Computed properties of NaLi2CuS2 (P-6m2)

This crystal was derived from KLi2CuS2 (P-6m2; itself made from LiCuS by substitution) by replacing K by Na.

PBEsol: plane-wave DFT (VASP), gave the structure
PET-OMat-S: machine-learned potential, relaxed for itself

Computing times, on virtual CPUs of a shared server
Method | k-points | One run
PBEsol (VASP) | 10×10×7 | 54 s on 1 CPU
PET-OMat-S | n/a | under 1 s on 1 CPU
One run is the wall time to compute the 6-atom cell from scratch, at fixed geometry with those k-points, plus any analysis of its bands, orbitals and charges, which differs between methods.

A machine-learned potential finds that this structure, once disturbed, distorts and gains at least 173 meV per atom. The formation energy's elemental references include the S8 molecule.

The crystal is hexagonal (P-6m2). Its primitive cell in extended XYZ format, in Å:
6
Lattice="4.1912 0 0 -2.0956 3.6297 0 0 0 5.9733" pbc="T T T"
Li 0 0 1.449
Li 0 0 4.525
S 2.096 1.21 0
S 0 2.42 2.987
Na 2.096 1.21 2.987
Cu 0 2.42 0

Property | PBEsol | PET-OMat-S
Band gap (eV) | 0.51 | n/a
Formation energy (eV/atom) | −0.749 | −0.741
Volume per atom (Å³) | 15.14 | 15.70
Harmonic-mean electron mass (m_e) | 0.130 | n/a
Harmonic-mean hole mass (m_e) | 0.57 | n/a

In PBEsol the valence edge is mainly Cu d and S p; the conduction edge is mainly Cu s and S s.

At 0 K, PET-OMat-S finds it unstable against strain.